Computed properties of WNi2Si3 (Pmc21)

WNi2Si3 was derived from MoNi2Si3 (Pmc21) by replacing Mo by W.

How was it computed?
VASP relaxed the cell in r2SCAN, with PBE PAW potentials (Si, Ni, W_sv), a 450 eV cutoff, Gaussian smearing of 0.1 eV. That geometry also served for the hybrid HSE06 (VASP). A copy was also relaxed with PBEsol (VASP).

Computing times, on virtual CPUs of a shared Intel Xeon server
Method | k-points | One run
r2SCAN (VASP) | 9×4×6 | 2.9 min on 6 CPUs
PBEsol (VASP) | 9×4×6 | 3.3 min on 2 CPUs
LAK (VASP) | 9×4×6 | 12 min on 2 CPUs
HSE06 (VASP) | 10×4×6 | 55 min on 16 CPUs
HSE12s (VASP) | 10×4×6 | 60 min on 16 CPUs
One run is the wall time to compute the 12-atom cell from scratch, at fixed geometry with those k-points, plus any analysis of its bands, orbitals and charges, which differs between methods. HSE06 (VASP) takes its exact exchange from every second k-point along each axis. HSE12s (VASP) takes its exact exchange from every second k-point along each axis.

The properties listed below are for a state with no moment on Ni. HSE06 tends to make a metal's bands too wide and its moments too large, so a GGA is often nearer to measurement. The density of states is a broadened average over interpolated bands, and can be 20% or more from the value at the Fermi level itself.

Where are the atoms?
The crystal is orthorhombic (Pmc21). Its primitive cell in extended XYZ format, in Å:
12
Lattice="3.4314 0 0 0 8.642 0 0 0 5.1827" pbc="T T T"
Si 0 3.38 0.825
Si 0 5.262 3.417
Si 1.716 0.763 1.805
Si 1.716 7.879 4.397
Si 1.716 2.478 4.174
Si 1.716 6.164 1.583
Ni 0 1.96 2.604
Ni 0 6.682 0.012
Ni 1.716 3.987 2.47
Ni 1.716 4.655 5.061
W 0 0.899 5.174
W 0 7.743 2.583

What does the calculation predict?
Method | Formation energy (eV/atom) | Volume per atom (Å³) | Density of states within 0.4 eV of E_F (states/eV per atom)
r2SCAN | −0.374 | 12.81 | 0.23
HSE06 | n/a | n/a | 0.16
PBEsol | −0.483 | 12.70 | 0.25

It has no band gap in r2SCAN, and the states at the Fermi level are mainly Ni d and W d. It has none in HSE06 or HSE12s either. Local-orbital BLYP in the program SIESTA disagrees on the formation energy, giving −0.206 eV/atom.

What is known of its stability?
At 0 K, the machine-learned potential PET-OMat-S finds no imaginary vibration in a supercell of 48 atoms.